Relaxed structures: C6H6O4

Hydrostatic pressure was applied to C6H6O4. The atoms and the lattice relaxed at each pressure.

C6H6O4 (P21), relaxed in r2SCAN+D3(BJ) (our DFT code):
{"group": "P2_1", "cell": {"a": 5.582, "b": 7.028, "c": 7.523, "beta": 97.55}, "sites": [["C", "2a", 0.1808, 0.2791, 0.2313], ["C", "2a", 0.1818, 0.3747, 0.7463], ["C", "2a", 0.3073, 0.4617, 0.2938], ["C", "2a", 0.3377, 0.2314, 0.7556], ["C", "2a", 0.4252, 0.7375, 0.1309], ["C", "2a", 0.4311, 0.9314, 0.6346], ["H", "2a", 0.0001, 0.3129, 0.1664], ["H", "2a", 0.0096, 0.3642, 0.6622], ["H", "2a", 0.1667, 0.1896, 0.3472], ["H", "2a", 0.2251, 0.5215, 0.4056], ["H", "2a", 0.2272, 0.5013, 0.8243], ["H", "2a", 0.2781, 0.2022, 0.1379], ["O", "2a", 0.2673, 0.5993, 0.1498], ["O", "2a", 0.2697, 0.0674, 0.66], ["O", "2a", 0.3613, 0.7936, 0.5473], ["O", "2a", 0.3728, 0.8605, 0.0196]]}

C6H6O4 (P21), relaxed in rVV10 (our DFT code):
{"group": "P2_1", "cell": {"a": 5.559, "b": 7.071, "c": 7.525, "beta": 97.61}, "sites": [["C", "2a", 0.1788, 0.3775, 0.7453], ["C", "2a", 0.1808, 0.2765, 0.2303], ["C", "2a", 0.3075, 0.4592, 0.2946], ["C", "2a", 0.3367, 0.2343, 0.7548], ["C", "2a", 0.4233, 0.7396, 0.132], ["C", "2a", 0.4275, 0.9308, 0.6338], ["H", "2a", 0.0008, 0.8103, 0.8375], ["H", "2a", 0.0042, 0.3665, 0.6612], ["H", "2a", 0.1633, 0.187, 0.3466], ["H", "2a", 0.2235, 0.5183, 0.407], ["H", "2a", 0.2239, 0.5046, 0.8234], ["H", "2a", 0.2811, 0.1989, 0.1379], ["O", "2a", 0.2646, 0.5987, 0.1493], ["O", "2a", 0.2651, 0.0693, 0.6586], ["O", "2a", 0.3538, 0.7926, 0.5464], ["O", "2a", 0.3671, 0.8643, 0.021]]}

C6H6O4 (P21), relaxed in r2SCAN+D3(BJ)-ATM (our DFT code):
{"group": "P2_1", "cell": {"a": 5.63, "b": 7.032, "c": 7.568, "beta": 98.03}, "sites": [["C", "2a", 0.1801, 0.2808, 0.2303], ["C", "2a", 0.1827, 0.3728, 0.7455], ["C", "2a", 0.3071, 0.4628, 0.2926], ["C", "2a", 0.3384, 0.2302, 0.7553], ["C", "2a", 0.4264, 0.7367, 0.1301], ["C", "2a", 0.4333, 0.9314, 0.6345], ["H", "2a", 0.0004, 0.8148, 0.8329], ["H", "2a", 0.0119, 0.3621, 0.6606], ["H", "2a", 0.1691, 0.1904, 0.3454], ["H", "2a", 0.2262, 0.5236, 0.4032], ["H", "2a", 0.227, 0.4991, 0.8239], ["H", "2a", 0.2741, 0.2047, 0.136], ["O", "2a", 0.2685, 0.5997, 0.1487], ["O", "2a", 0.2722, 0.0665, 0.6592], ["O", "2a", 0.3649, 0.7938, 0.5469], ["O", "2a", 0.3757, 0.859, 0.0182]]}

C6H6O4 (P21), at 1 GPa, relaxed in r2SCAN+D3(BJ) (our DFT code):
{"group": "P2_1", "cell": {"a": 5.412, "b": 6.981, "c": 7.306, "beta": 95.87}, "sites": [["C", "2a", 0.1777, 0.381, 0.7494], ["C", "2a", 0.1802, 0.2737, 0.2338], ["C", "2a", 0.3054, 0.4583, 0.2974], ["C", "2a", 0.3355, 0.2353, 0.757], ["C", "2a", 0.4209, 0.7405, 0.1324], ["C", "2a", 0.426, 0.9307, 0.6346], ["H", "2a", 0.0007, 0.3705, 0.6669], ["H", "2a", 0.0019, 0.8067, 0.8358], ["H", "2a", 0.1577, 0.1856, 0.3534], ["H", "2a", 0.2192, 0.5151, 0.4149], ["H", "2a", 0.2265, 0.5091, 0.8268], ["H", "2a", 0.2869, 0.1946, 0.141], ["O", "2a", 0.2614, 0.599, 0.1525], ["O", "2a", 0.2626, 0.0698, 0.6622], ["O", "2a", 0.3521, 0.7917, 0.5475], ["O", "2a", 0.364, 0.8665, 0.0216]]}

C6H6O4 (P21), at 1 GPa, relaxed in rVV10 (our DFT code):
{"group": "P2_1", "cell": {"a": 5.416, "b": 7.02, "c": 7.337, "beta": 96.12}, "sites": [["C", "2a", 0.1763, 0.3835, 0.7486], ["C", "2a", 0.1807, 0.2714, 0.2327], ["C", "2a", 0.306, 0.4563, 0.2976], ["C", "2a", 0.3354, 0.2378, 0.7567], ["C", "2a", 0.4193, 0.7421, 0.1326], ["C", "2a", 0.4232, 0.9303, 0.6341], ["H", "2a", 0.0019, 0.8727, 0.3347], ["H", "2a", 0.003, 0.8042, 0.8373], ["H", "2a", 0.1587, 0.1825, 0.3522], ["H", "2a", 0.2184, 0.513, 0.4148], ["H", "2a", 0.2241, 0.5119, 0.8264], ["H", "2a", 0.2878, 0.1926, 0.1394], ["O", "2a", 0.2593, 0.5984, 0.1514], ["O", "2a", 0.2595, 0.0717, 0.6607], ["O", "2a", 0.3459, 0.7911, 0.5466], ["O", "2a", 0.3595, 0.8689, 0.0217]]}

C6H6O4 (P21), at 1 GPa, relaxed in r2SCAN+D3(BJ)-ATM (our DFT code):
{"group": "P2_1", "cell": {"a": 5.431, "b": 6.992, "c": 7.334, "beta": 96.04}, "sites": [["C", "2a", 0.1784, 0.3803, 0.749], ["C", "2a", 0.1806, 0.2743, 0.2337], ["C", "2a", 0.3059, 0.4587, 0.2971], ["C", "2a", 0.3357, 0.2348, 0.7568], ["C", "2a", 0.4212, 0.7401, 0.1325], ["C", "2a", 0.4262, 0.9309, 0.6347], ["H", "2a", 0.001, 0.8073, 0.8359], ["H", "2a", 0.0018, 0.37, 0.6665], ["H", "2a", 0.1582, 0.1864, 0.3529], ["H", "2a", 0.2202, 0.5158, 0.4139], ["H", "2a", 0.227, 0.5082, 0.8262], ["H", "2a", 0.2866, 0.1951, 0.1414], ["O", "2a", 0.2624, 0.5988, 0.1523], ["O", "2a", 0.2632, 0.0696, 0.6621], ["O", "2a", 0.3525, 0.7922, 0.5476], ["O", "2a", 0.3647, 0.8658, 0.0218]]}

C6H6O4 (P21), at 1 GPa, relaxed in HSE06+D3 (VASP):
{"group": "P2_1", "cell": {"a": 5.483, "b": 7.005, "c": 7.473, "beta": 97.55}, "sites": [["C", "2a", 0.1809, 0.3794, 0.7462], ["C", "2a", 0.1841, 0.2753, 0.2308], ["C", "2a", 0.3093, 0.459, 0.2939], ["C", "2a", 0.3363, 0.2344, 0.7546], ["C", "2a", 0.421, 0.739, 0.1338], ["C", "2a", 0.4239, 0.9316, 0.6354], ["H", "2a", 0.0027, 0.3086, 0.1607], ["H", "2a", 0.0042, 0.3699, 0.6633], ["H", "2a", 0.1638, 0.1873, 0.3475], ["H", "2a", 0.2262, 0.5165, 0.4077], ["H", "2a", 0.2308, 0.5065, 0.8235], ["H", "2a", 0.2869, 0.1962, 0.1405], ["O", "2a", 0.2642, 0.0702, 0.6602], ["O", "2a", 0.266, 0.5971, 0.1514], ["O", "2a", 0.3488, 0.793, 0.549], ["O", "2a", 0.3621, 0.8645, 0.0249]]}

C6H6O4 (P21), at 2 GPa, relaxed in r2SCAN+D3(BJ) (our DFT code):
{"group": "P2_1", "cell": {"a": 5.303, "b": 6.95, "c": 7.16, "beta": 94.83}, "sites": [["C", "2a", 0.1747, 0.3851, 0.7521], ["C", "2a", 0.1808, 0.27, 0.236], ["C", "2a", 0.305, 0.4564, 0.2997], ["C", "2a", 0.3331, 0.2375, 0.7587], ["C", "2a", 0.4186, 0.7419, 0.1325], ["C", "2a", 0.4217, 0.9309, 0.6342], ["H", "2a", 0.0011, 0.3025, 0.1582], ["H", "2a", 0.0055, 0.8753, 0.3297], ["H", "2a", 0.1454, 0.1859, 0.3586], ["H", "2a", 0.2159, 0.5118, 0.4208], ["H", "2a", 0.2258, 0.514, 0.8293], ["H", "2a", 0.2968, 0.1864, 0.1483], ["O", "2a", 0.2568, 0.0715, 0.6638], ["O", "2a", 0.2581, 0.5984, 0.1538], ["O", "2a", 0.3453, 0.7914, 0.5463], ["O", "2a", 0.3587, 0.8694, 0.0217]]}

C6H6O4 (P21), at 2 GPa, relaxed in rVV10 (our DFT code):
{"group": "P2_1", "cell": {"a": 5.317, "b": 7.003, "c": 7.174, "beta": 95.07}, "sites": [["C", "2a", 0.1728, 0.3864, 0.7504], ["C", "2a", 0.1809, 0.2688, 0.2338], ["C", "2a", 0.3058, 0.4545, 0.2994], ["C", "2a", 0.3329, 0.2394, 0.7575], ["C", "2a", 0.4177, 0.7437, 0.1334], ["C", "2a", 0.4194, 0.93, 0.6342], ["H", "2a", 0.0017, 0.3017, 0.1533], ["H", "2a", 0.0085, 0.8758, 0.3318], ["H", "2a", 0.1425, 0.1848, 0.3564], ["H", "2a", 0.216, 0.5098, 0.4207], ["H", "2a", 0.223, 0.5156, 0.8279], ["H", "2a", 0.2985, 0.1844, 0.1473], ["O", "2a", 0.2541, 0.0726, 0.662], ["O", "2a", 0.257, 0.5981, 0.1522], ["O", "2a", 0.3402, 0.79, 0.5467], ["O", "2a", 0.3547, 0.8728, 0.0234]]}

C6H6O4 (P21), at 2 GPa, relaxed in r2SCAN+D3(BJ)-ATM (our DFT code):
{"group": "P2_1", "cell": {"a": 5.32, "b": 6.956, "c": 7.181, "beta": 94.96}, "sites": [["C", "2a", 0.175, 0.3843, 0.7519], ["C", "2a", 0.1807, 0.2707, 0.2359], ["C", "2a", 0.3052, 0.4567, 0.2995], ["C", "2a", 0.3333, 0.237, 0.7586], ["C", "2a", 0.4191, 0.7416, 0.1325], ["C", "2a", 0.4223, 0.9309, 0.6342], ["H", "2a", 0.0014, 0.3033, 0.1584], ["H", "2a", 0.0047, 0.8744, 0.33], ["H", "2a", 0.1457, 0.1866, 0.3583], ["H", "2a", 0.2166, 0.5124, 0.4201], ["H", "2a", 0.2257, 0.5131, 0.8291], ["H", "2a", 0.296, 0.187, 0.1484], ["O", "2a", 0.2576, 0.0711, 0.6637], ["O", "2a", 0.2588, 0.5985, 0.1537], ["O", "2a", 0.3463, 0.7916, 0.5463], ["O", "2a", 0.3597, 0.8689, 0.0217]]}

C6H6O4 (P21), at 2 GPa, relaxed in HSE06+D3 (VASP):
{"group": "P2_1", "cell": {"a": 5.363, "b": 6.96, "c": 7.306, "beta": 96.31}, "sites": [["C", "2a", 0.1785, 0.3843, 0.7495], ["C", "2a", 0.1842, 0.2709, 0.2334], ["C", "2a", 0.3081, 0.4567, 0.2969], ["C", "2a", 0.3347, 0.2372, 0.7565], ["C", "2a", 0.4182, 0.7405, 0.1336], ["C", "2a", 0.4203, 0.9317, 0.6346], ["H", "2a", 0.0012, 0.8757, 0.3328], ["H", "2a", 0.003, 0.3034, 0.1583], ["H", "2a", 0.1553, 0.1851, 0.3532], ["H", "2a", 0.2217, 0.5126, 0.4146], ["H", "2a", 0.2304, 0.5121, 0.8273], ["H", "2a", 0.295, 0.1888, 0.1453], ["O", "2a", 0.2593, 0.0724, 0.6615], ["O", "2a", 0.2619, 0.5967, 0.153], ["O", "2a", 0.3426, 0.7927, 0.5472], ["O", "2a", 0.3564, 0.8674, 0.024]]}

C6H6O4 (P21), at 4 GPa, relaxed in r2SCAN+D3(BJ) (our DFT code):
{"group": "P2_1", "cell": {"a": 5.176, "b": 6.898, "c": 6.945, "beta": 93.71}, "sites": [["C", "2a", 0.17, 0.3898, 0.7541], ["C", "2a", 0.1806, 0.2659, 0.2373], ["C", "2a", 0.3042, 0.4542, 0.302], ["C", "2a", 0.3296, 0.2398, 0.7602], ["C", "2a", 0.4168, 0.7439, 0.1323], ["C", "2a", 0.4171, 0.9304, 0.6337], ["H", "2a", 0.0059, 0.2977, 0.1481], ["H", "2a", 0.0139, 0.8803, 0.3277], ["H", "2a", 0.128, 0.1869, 0.3635], ["H", "2a", 0.2124, 0.5077, 0.4286], ["H", "2a", 0.224, 0.52, 0.8311], ["H", "2a", 0.3077, 0.1765, 0.1568], ["O", "2a", 0.2497, 0.0727, 0.6647], ["O", "2a", 0.2539, 0.5987, 0.1546], ["O", "2a", 0.3386, 0.7897, 0.5446], ["O", "2a", 0.3536, 0.874, 0.0211]]}

C6H6O4 (P21), at 4 GPa, relaxed in rVV10 (our DFT code):
{"group": "P2_1", "cell": {"a": 5.196, "b": 6.955, "c": 6.971, "beta": 93.93}, "sites": [["C", "2a", 0.1691, 0.3909, 0.7526], ["C", "2a", 0.1811, 0.2648, 0.2349], ["C", "2a", 0.3049, 0.4524, 0.3013], ["C", "2a", 0.3301, 0.2417, 0.7591], ["C", "2a", 0.4152, 0.9296, 0.634], ["C", "2a", 0.4157, 0.7455, 0.133], ["H", "2a", 0.0062, 0.2969, 0.1445], ["H", "2a", 0.0156, 0.8808, 0.3295], ["H", "2a", 0.1275, 0.1853, 0.3608], ["H", "2a", 0.2122, 0.5061, 0.4277], ["H", "2a", 0.222, 0.5212, 0.83], ["H", "2a", 0.3087, 0.1756, 0.1546], ["O", "2a", 0.2478, 0.074, 0.6631], ["O", "2a", 0.253, 0.5981, 0.1526], ["O", "2a", 0.3341, 0.7886, 0.5452], ["O", "2a", 0.3495, 0.8769, 0.0228]]}

C6H6O4 (P21), at 4 GPa, relaxed in r2SCAN+D3(BJ)-ATM (our DFT code):
{"group": "P2_1", "cell": {"a": 5.187, "b": 6.904, "c": 6.962, "beta": 93.78}, "sites": [["C", "2a", 0.1703, 0.3893, 0.7539], ["C", "2a", 0.1807, 0.2663, 0.2372], ["C", "2a", 0.3043, 0.4544, 0.3018], ["C", "2a", 0.3298, 0.2396, 0.7601], ["C", "2a", 0.4171, 0.7437, 0.1323], ["C", "2a", 0.4174, 0.9304, 0.6338], ["H", "2a", 0.006, 0.2982, 0.1485], ["H", "2a", 0.0132, 0.8798, 0.3279], ["H", "2a", 0.1287, 0.1873, 0.3631], ["H", "2a", 0.2128, 0.5081, 0.4279], ["H", "2a", 0.2242, 0.5194, 0.8309], ["H", "2a", 0.3072, 0.177, 0.1566], ["O", "2a", 0.2502, 0.0726, 0.6647], ["O", "2a", 0.2545, 0.5987, 0.1545], ["O", "2a", 0.3392, 0.7899, 0.5446], ["O", "2a", 0.3542, 0.8736, 0.0212]]}

C6H6O4 (P21), at 4 GPa, relaxed in HSE06+D3 (VASP):
{"group": "P2_1", "cell": {"a": 5.213, "b": 6.905, "c": 7.05, "beta": 94.87}, "sites": [["C", "2a", 0.1736, 0.3895, 0.7513], ["C", "2a", 0.1836, 0.2664, 0.2344], ["C", "2a", 0.3064, 0.4542, 0.2991], ["C", "2a", 0.3313, 0.24, 0.7579], ["C", "2a", 0.4158, 0.7432, 0.1335], ["C", "2a", 0.416, 0.931, 0.6341], ["H", "2a", 0.0059, 0.2983, 0.1485], ["H", "2a", 0.0101, 0.8808, 0.331], ["H", "2a", 0.1384, 0.185, 0.3584], ["H", "2a", 0.2164, 0.508, 0.4229], ["H", "2a", 0.2281, 0.5189, 0.8289], ["H", "2a", 0.3065, 0.1789, 0.1521], ["O", "2a", 0.2522, 0.0737, 0.6626], ["O", "2a", 0.2572, 0.5969, 0.1534], ["O", "2a", 0.3361, 0.7906, 0.5454], ["O", "2a", 0.3505, 0.8731, 0.0237]]}
